Computed properties of KBaI3 (R-3)

This crystal was derived from RbSrCl3 (P4/mbm) by replacing Rb by K, then replacing Cl by I, then replacing Sr by Ca, then replacing Ca by Ba, then relaxing it anew from a structure of space group R-3.

Method
The geometry is from r2SCAN (VASP, 520 eV cutoff) under symmetry constraints. Values from PBE (Quantum ESPRESSO) and the machine-learned potential PET-OMat-S+D3(BJ) follow a separate relaxation.

Computing times, on virtual CPUs of a shared server
Method | k-points | One run
r2SCAN (VASP) | 4×4×4 | not given
r2SCAN (GPAW) | 4×4×4 | 7.1 min on 8 CPUs
PBE (Quantum ESPRESSO) | 4×4×4 | not given
mBJ (VASP) | 4×4×4 | not given
HSE06@PBE (GPAW) | 2×2×2 | 60 s on 4 CPUs
PET-OMat-S+D3(BJ) | n/a | under 1 s on 1 CPU
One run is the wall time to compute the 10-atom cell from scratch, at fixed geometry with those k-points, plus any analysis of its bands, orbitals and charges, which differs between methods.

Spin-orbit coupling is left out of the properties listed below, though the crystal holds I. The formation energy's elemental references include the I2 molecule.

Properties
Band gap (eV): r2SCAN gives 4.74, PBE gives 4.11
Formation energy (eV/atom): r2SCAN gives −2.044, PBE gives −1.807, PET-OMat-S+D3(BJ) gives −1.921
Volume per atom (Å³): r2SCAN gives 52.87, PBE gives 53.95, PET-OMat-S+D3(BJ) gives 50.70
Bulk modulus (GPa): PET-OMat-S+D3(BJ) gives 11
Harmonic-mean electron mass (m_e): r2SCAN gives 0.365, PBE gives 0.353
Harmonic-mean hole mass (m_e): r2SCAN gives 1.29, PBE gives 1.36

In r2SCAN the gap is direct; the valence edge is mainly I p; the conduction edge is mainly I s.

Stability
At 0 K, local-orbital WC in the program SIESTA finds no imaginary vibration at the zone centre.

Structure
data_KBaI3
_symmetry_space_group_name_H-M 'R-3'
_symmetry_Int_Tables_number 148
_cell_length_a 8.873
_cell_length_b 8.873
_cell_length_c 23.261
_cell_angle_alpha 90
_cell_angle_beta 90
_cell_angle_gamma 120
loop_
_atom_site_label
_atom_site_fract_x
_atom_site_fract_y
_atom_site_fract_z
I1 0.3757 0.0292 0.0832
K1 0 0 0.1447
Ba1 0 0 0.3478

K has 6 I at 3.52 to 3.61 Å; Ba has 6 I at 3.44 to 3.48 Å.